Relaxed structures: Ge3Si5

One point defect at a time was put into Ge3Si5: Si vacancy (site 1 of 4); Si vacancy (site 2 of 4); Ge vacancy (next to 1 Ge and 3 Si). The perfect cell has 32 atoms. Its lattice was held, and the atoms relaxed.

A neutral Si vacancy (site 1 of 4) in Ge3Si5 (Amm2), 32-atom cell, relaxed in PBEsol (GPAW):
31
Lattice="7.825 0 0 -3.9125 -7.8134 0 0 0 -11.0409" pbc="T T T"
Ge -1.959 -5.881 -9.656
Ge 1.959 -5.881 -9.656
Ge 1.977 -1.957 -9.645
Ge 5.848 -1.957 -9.645
Si -1.974 -7.806 -8.204
Si 1.974 -7.806 -8.204
Ge 2.039 -3.947 -8.14
Ge 5.787 -3.947 -8.14
Si 0 -3.922 -6.876
Si 3.913 -0.022 -6.886
Si 3.913 -7.776 -6.84
Si 3.913 -4.183 -6.562
Si 0 -5.864 -5.513
Si 3.913 -2.013 -5.531
Si 0 -1.941 -5.528
Ge -2.202 -5.762 -4.427
Ge 2.202 -5.762 -4.427
Ge 1.959 -1.951 -4.133
Ge 5.866 -1.951 -4.133
Ge -1.999 -7.7 -2.809
Ge 1.999 -7.7 -2.809
Si 1.974 -3.94 -2.776
Si 5.851 -3.94 -2.776
Si 0 -7.743 -1.423
Si 0 -3.933 -1.425
Si 3.913 -3.9 -1.394
Si 0 0 -1.344
Si 3.913 -1.907 -0.063
Si 3.913 -5.853 -0.023
Si 0 -5.843 -0.021
Si 0 -1.991 -0.013

A neutral Si vacancy (site 2 of 4) in Ge3Si5 (Amm2), 32-atom cell, relaxed in PBEsol (GPAW):
{"group": "Cmm2", "cell": {"a": 7.825, "b": 15.627, "c": 11.041}, "sites": [["Ge", "4c", 0.25, 0.25, 0.7504], ["Ge", "4d", 0.214, 0, 0.219], ["Ge", "8f", 0.2426, 0.1218, 0.884], ["Ge", "8f", 0.2456, 0.1215, 0.3701], ["Si", "2a", 0, 0, 0.6262], ["Si", "2b", 0, 0.5, 0.1258], ["Si", "2b", 0, 0.5, 0.6267], ["Si", "4c", 0.25, 0.25, 0.2489], ["Si", "4d", 0.2492, 0, 0.7494], ["Si", "4e", 0, 0.1137, 0.0228], ["Si", "4e", 0, 0.1252, 0.5026], ["Si", "4e", 0, 0.2484, 0.1272], ["Si", "4e", 0, 0.2532, 0.6212], ["Si", "4e", 0, 0.3749, 0.0028], ["Si", "4e", 0, 0.3788, 0.4968]]}

A neutral Ge vacancy (next to 1 Ge and 3 Si) in Ge3Si5 (Amm2), 32-atom cell, relaxed in PBEsol (GPAW):
31
Lattice="7.825 0 0 -3.9125 -7.8134 0 0 0 -11.0409" pbc="T T T"
Ge -1.956 -5.901 -9.657
Ge 1.956 -5.894 -9.672
Ge 5.869 -1.978 -9.67
Ge 1.956 -1.887 -9.733
Ge 1.956 -3.891 -8.255
Si -1.956 -7.811 -8.214
Ge -1.956 -3.961 -8.172
Si 5.869 -0.024 -8.234
Si 3.92 -0.001 -6.853
Si 7.817 -0.001 -6.853
Si 0.034 -3.989 -6.785
Si 3.879 -3.989 -6.785
Si -0.004 -1.98 -5.534
Si 3.917 -1.98 -5.534
Si 0.151 -5.928 -5.366
Si 3.761 -5.928 -5.366
Ge -1.956 -5.837 -4.167
Ge 1.956 -2.083 -4.14
Ge 5.869 -1.845 -4.129
Ge 1.956 -7.29 -3.078
Si 1.956 -4.146 -2.805
Si 5.869 -3.863 -2.722
Ge 1.956 -0.03 -2.697
Si 0.095 -7.752 -1.458
Si 3.817 -7.752 -1.458
Si 0.023 -3.931 -1.413
Si 3.89 -3.931 -1.413
Si -0.027 -1.923 -0.095
Si 3.94 -1.923 -0.095
Si -0.01 -5.866 -0.031
Si 3.923 -5.866 -0.031
